Relaxed structures: WSnS2Se2

In WSnS2Se2, every W atom was replaced by Nb, Mo or Re. Each began in the structure of WSnS2Se2, and the atoms and the lattice relaxed within its symmetry.

WSnS2Se2 (P3m1), relaxed in rev-vdW-DF2 (VASP):
{"group": "P3m1", "cell": {"a": 3.425, "c": 12.706}, "sites": [["S", "1a", 0, 0, 0.1301], ["S", "1c", "2/3", "1/3", 0.6129], ["Se", "1a", 0, 0, 0.3768], ["Se", "1c", "2/3", "1/3", 0.892], ["Sn", "1a", 0, 0, 0.742], ["W", "1c", "2/3", "1/3", 0.2461]]}

NbSnS2Se2 (P3m1), unstable to distortion according to a learned potential, relaxed in rev-vdW-DF2 (VASP):
{"group": "P3m1", "cell": {"a": 3.53, "c": 12.204}, "sites": [["Nb", "1c", "2/3", "1/3", 0.2414], ["S", "1a", 0, 0, 0.1226], ["S", "1c", "2/3", "1/3", 0.6138], ["Se", "1a", 0, 0, 0.3799], ["Se", "1c", "2/3", "1/3", 0.8963], ["Sn", "1a", 0, 0, 0.7459]]}

MoSnS2Se2 (P3m1), relaxed in rev-vdW-DF2 (VASP):
{"group": "P3m1", "cell": {"a": 3.445, "c": 12.501}, "sites": [["Mo", "1c", "2/3", "1/3", 0.2456], ["S", "1a", 0, 0, 0.1285], ["S", "1c", "2/3", "1/3", 0.6126], ["Se", "1a", 0, 0, 0.3774], ["Se", "1c", "2/3", "1/3", 0.8924], ["Sn", "1a", 0, 0, 0.7435]]}

ReSnS2Se2 (P3m1), unstable to distortion according to a learned potential, relaxed in rev-vdW-DF2 (VASP):
{"group": "P3m1", "cell": {"a": 3.502, "c": 12.129}, "sites": [["Re", "1c", "2/3", "1/3", 0.2465], ["S", "1a", 0, 0, 0.1337], ["S", "1c", "2/3", "1/3", 0.608], ["Se", "1a", 0, 0, 0.3759], ["Se", "1c", "2/3", "1/3", 0.8925], ["Sn", "1a", 0, 0, 0.7433]]}
